Relaxed structures: Nb5Cu

In Nb5Cu, every Cu atom was replaced by Ni, Ag or Au. Each began in the structure of Nb5Cu, and the atoms and the lattice relaxed within its symmetry.

Nb5Cu (P4/mmm), relaxed in TM (VASP):
{"group": "P4/mmm", "cell": {"a": 3.314, "c": 9.167}, "sites": [["Cu", "1d", 0.5, 0.5, 0.5], ["Nb", "1a", 0, 0, 0], ["Nb", "2g", 0, 0, 0.3471], ["Nb", "2h", 0.5, 0.5, 0.1772]]}

Nb5Ni (P4/mmm), relaxed in LDA (VASP):
{"group": "P4/mmm", "cell": {"a": 3.237, "c": 9.159}, "sites": [["Nb", "1a", 0, 0, 0], ["Nb", "2g", 0, 0, 0.3489], ["Nb", "2h", 0.5, 0.5, 0.1765], ["Ni", "1d", 0.5, 0.5, 0.5]]}

Nb5Ni (P4/mmm), relaxed in HSE06 (our DFT code):
{"group": "P4/mmm", "cell": {"a": 3.275, "c": 9.302}, "sites": [["Nb", "1a", 0, 0, 0], ["Nb", "2g", 0, 0, 0.3464], ["Nb", "2h", 0.5, 0.5, 0.1762], ["Ni", "1d", 0.5, 0.5, 0.5]]}

Nb5Ag (P4/mmm), relaxed in PBEsol (our DFT code):
{"group": "P4/mmm", "cell": {"a": 3.33, "c": 9.47}, "sites": [["Ag", "1d", 0.5, 0.5, 0.5], ["Nb", "1a", 0, 0, 0], ["Nb", "2g", 0, 0, 0.3251], ["Nb", "2h", 0.5, 0.5, 0.1713]]}

Nb5Ag (P4/mmm), relaxed in LDA (VASP):
{"group": "P4/mmm", "cell": {"a": 3.308, "c": 9.376}, "sites": [["Ag", "1d", 0.5, 0.5, 0.5], ["Nb", "1a", 0, 0, 0], ["Nb", "2g", 0, 0, 0.326], ["Nb", "2h", 0.5, 0.5, 0.1718]]}

Nb5Ag (P4/mmm), relaxed in TM (VASP):
{"group": "P4/mmm", "cell": {"a": 3.347, "c": 9.52}, "sites": [["Ag", "1d", 0.5, 0.5, 0.5], ["Nb", "1a", 0, 0, 0], ["Nb", "2g", 0, 0, 0.3263], ["Nb", "2h", 0.5, 0.5, 0.1711]]}

Nb5Ag (P4/mmm), relaxed in HSE06 (our DFT code):
{"group": "P4/mmm", "cell": {"a": 3.345, "c": 9.592}, "sites": [["Ag", "1d", 0.5, 0.5, 0.5], ["Nb", "1a", 0, 0, 0], ["Nb", "2g", 0, 0, 0.3205], ["Nb", "2h", 0.5, 0.5, 0.1703]]}

Nb5Au (P4/mmm), relaxed in r2SCAN (our DFT code):
{"group": "P4/mmm", "cell": {"a": 3.363, "c": 9.519}, "sites": [["Au", "1d", 0.5, 0.5, 0.5], ["Nb", "1a", 0, 0, 0], ["Nb", "2g", 0, 0, 0.3283], ["Nb", "2h", 0.5, 0.5, 0.1713]]}

Nb5Au (P4/mmm), relaxed in PBEsol (our DFT code):
{"group": "P4/mmm", "cell": {"a": 3.335, "c": 9.428}, "sites": [["Au", "1d", 0.5, 0.5, 0.5], ["Nb", "1a", 0, 0, 0], ["Nb", "2g", 0, 0, 0.3292], ["Nb", "2h", 0.5, 0.5, 0.1713]]}

Nb5Au (P4/mmm), relaxed in LDA (VASP):
{"group": "P4/mmm", "cell": {"a": 3.315, "c": 9.352}, "sites": [["Au", "1d", 0.5, 0.5, 0.5], ["Nb", "1a", 0, 0, 0], ["Nb", "2g", 0, 0, 0.3291], ["Nb", "2h", 0.5, 0.5, 0.1715]]}

Nb5Au (P4/mmm), relaxed in HSE06 (our DFT code):
{"group": "P4/mmm", "cell": {"a": 3.345, "c": 9.529}, "sites": [["Au", "1d", 0.5, 0.5, 0.5], ["Nb", "1a", 0, 0, 0], ["Nb", "2g", 0, 0, 0.3273], ["Nb", "2h", 0.5, 0.5, 0.1708]]}

Nb5Ag (P4/mmm), held on the lattice of Nb5Cu, relaxed in r2SCAN (our DFT code):
{"group": "P4/mmm", "cell": {"a": 3.33, "c": 9.177}, "sites": [["Ag", "1d", 0.5, 0.5, 0.5], ["Nb", "1a", 0, 0, 0], ["Nb", "2g", 0, 0, 0.3281], ["Nb", "2h", 0.5, 0.5, 0.1722]]}

Nb5Ag (P4/mmm), held on the lattice of Nb5Cu, relaxed in PBEsol (our DFT code):
{"group": "P4/mmm", "cell": {"a": 3.303, "c": 9.096}, "sites": [["Ag", "1d", 0.5, 0.5, 0.5], ["Nb", "1a", 0, 0, 0], ["Nb", "2g", 0, 0, 0.3292], ["Nb", "2h", 0.5, 0.5, 0.1723]]}

Nb5Ag (P4/mmm), held on the lattice of Nb5Cu, relaxed in LDA (VASP):
{"group": "P4/mmm", "cell": {"a": 3.281, "c": 9.012}, "sites": [["Ag", "1d", 0.5, 0.5, 0.5], ["Nb", "1a", 0, 0, 0], ["Nb", "2g", 0, 0, 0.3301], ["Nb", "2h", 0.5, 0.5, 0.1727]]}

Nb5Ag (P4/mmm), held on the lattice of Nb5Cu, relaxed in HSE06 (our DFT code):
{"group": "P4/mmm", "cell": {"a": 3.319, "c": 9.183}, "sites": [["Ag", "1d", 0.5, 0.5, 0.5], ["Nb", "1a", 0, 0, 0], ["Nb", "2g", 0, 0, 0.3263], ["Nb", "2h", 0.5, 0.5, 0.1718]]}
